Relaxed structures: AgIn5Sb

Films of AgIn5Sb with (100) faces were cut to different thicknesses. Each has the bulk's composition, and bare surfaces. Indices refer to the conventional cell of the ordered crystal (I4mm). The in-plane lattice was held at the bulk's, and all atoms relaxed.

AgIn5Sb (I4mm), relaxed in PBEsol:
{"group": "I4mm", "cell": {"a": 3.292, "c": 31.303}, "sites": [["Ag", "2a", 0, 0, 0.9997], ["In", "2a", 0, 0, 0.2884], ["In", "2a", 0, 0, 0.4405], ["In", "2a", 0, 0, 0.5594], ["In", "2a", 0, 0, 0.7117], ["In", "2a", 0, 0, 0.864], ["Sb", "2a", 0, 0, 0.1362]]}

AgIn5Sb (I4mm), relaxed in r2SCAN:
{"group": "I4mm", "cell": {"a": 3.285, "c": 32.5}, "sites": [["Ag", "2a", 0, 0, 0.9998], ["In", "2a", 0, 0, 0.2887], ["In", "2a", 0, 0, 0.4403], ["In", "2a", 0, 0, 0.5598], ["In", "2a", 0, 0, 0.7114], ["In", "2a", 0, 0, 0.8639], ["Sb", "2a", 0, 0, 0.136]]}

The (100) surface of AgIn5Sb (I4mm), 4.9 Å film, relaxed in PBEsol (doubtful: the cell's symmetry or starting geometry may have kept it from a lower structure):
21
Lattice="3.2866 0 0 0 31.4086 0 0 0 16.2825" pbc="T T F"
In 1.643 1.877 6.52
In 1.643 6.519 6.5
In 1.643 20.074 6.547
In 1.643 24.899 6.489
In 1.643 29.414 6.476
Sb 1.643 11.312 6.732
Ag 1.643 15.817 6.743
In 0 4.228 8.141
In 0 8.916 8.141
In 0 13.833 8.141
In 0 17.769 8.141
In 0 22.447 8.141
Sb 0 27.124 8.141
Ag 0 31.352 8.141
Ag 1.643 15.817 9.54
Sb 1.643 11.312 9.551
In 1.643 20.074 9.736
In 1.643 1.877 9.762
In 1.643 6.519 9.782
In 1.643 24.899 9.794
In 1.643 29.414 9.806

The (100) surface of AgIn5Sb (I4mm), 4.9 Å film, relaxed in r2SCAN (doubtful: the cell's symmetry or starting geometry may have kept it from a lower structure):
21
Lattice="3.2848 0 0 0 32.4988 0 0 0 16.2825" pbc="T T F"
In 1.642 1.977 6.536
In 1.642 6.792 6.508
In 1.642 20.768 6.548
In 1.642 25.739 6.471
In 1.642 30.351 6.478
Sb 1.642 11.72 6.726
Ag 1.642 16.371 6.745
In 0 4.437 8.141
In 0 9.305 8.141
In 0 14.303 8.141
In 0 18.401 8.141
In 0 23.189 8.141
Sb 0 28.001 8.141
Ag 0 32.418 8.141
Ag 1.642 16.371 9.538
Sb 1.642 11.72 9.557
In 1.642 1.977 9.747
In 1.642 20.768 9.734
In 1.642 6.792 9.774
In 1.642 25.739 9.811
In 1.642 30.351 9.805

The (100) surface of AgIn5Sb (I4mm), 6.6 Å film, relaxed in PBEsol (doubtful: the cells may differ in a second way, such as a distortion that only some of them made, so their differences needn't come from the stated change):
28
Lattice="3.2866 0 0 0 31.4086 0 0 0 17.9238" pbc="T T F"
In 1.643 19.508 5.541
Ag 1.643 16.873 6.411
In 1.643 1.407 6.564
In 0 14.609 6.803
In 1.643 23.864 7.13
In 0 4.045 7.155
In 1.643 6.68 7.478
Sb 1.643 11.898 7.478
In 0 21.232 7.678
Sb 0 26.776 7.651
In 0 9.252 7.899
In 1.643 29.455 7.975
In 0 18.291 8.331
Ag 0 0.268 8.743
Ag 1.643 15.972 9.181
In 1.643 2.586 9.593
In 0 13.75 9.949
In 1.643 24.956 10.025
In 1.643 5.528 10.246
Sb 1.643 11.072 10.273
In 0 22.384 10.446
Sb 0 27.602 10.446
In 0 8.16 10.794
In 1.643 19.749 10.769
In 1.643 30.313 11.121
In 0 17.111 11.36
Ag 0 1.169 11.512
In 0 3.803 12.383

The (100) surface of AgIn5Sb (I4mm), 8.2 Å film, relaxed in PBEsol (doubtful: the cells may differ in a second way, such as a distortion that only some of them made, so their differences needn't come from the stated change):
35
Lattice="3.2866 0 0 0 31.4086 0 0 0 19.5651" pbc="T T F"
In 0 13.459 5.347
In 1.643 1.59 6.006
In 1.643 29.867 6.604
In 1.643 19.813 6.789
In 1.643 24.862 6.781
In 1.643 6.743 6.955
Ag 1.643 14.926 7.247
In 0 3.981 7.308
Sb 1.643 11.628 7.411
In 0 17.242 7.579
In 0 22.171 8.199
Ag 0 0.562 8.295
In 0 9.109 8.311
Sb 0 27.372 8.287
In 1.643 2.468 9.783
In 1.643 5.618 9.783
Sb 1.643 13.313 9.783
Ag 1.643 16.227 9.783
In 1.643 19.296 9.783
In 1.643 24.669 9.783
In 1.643 30.003 9.783
Ag 0 0.562 11.27
In 0 9.109 11.254
Sb 0 27.372 11.278
In 0 22.171 11.366
In 0 17.242 11.986
Sb 1.643 11.628 12.154
In 0 3.981 12.257
Ag 1.643 14.926 12.318
In 1.643 6.743 12.61
In 1.643 19.813 12.776
In 1.643 24.862 12.785
In 1.643 29.867 12.961
In 1.643 1.59 13.559
In 0 13.459 14.218
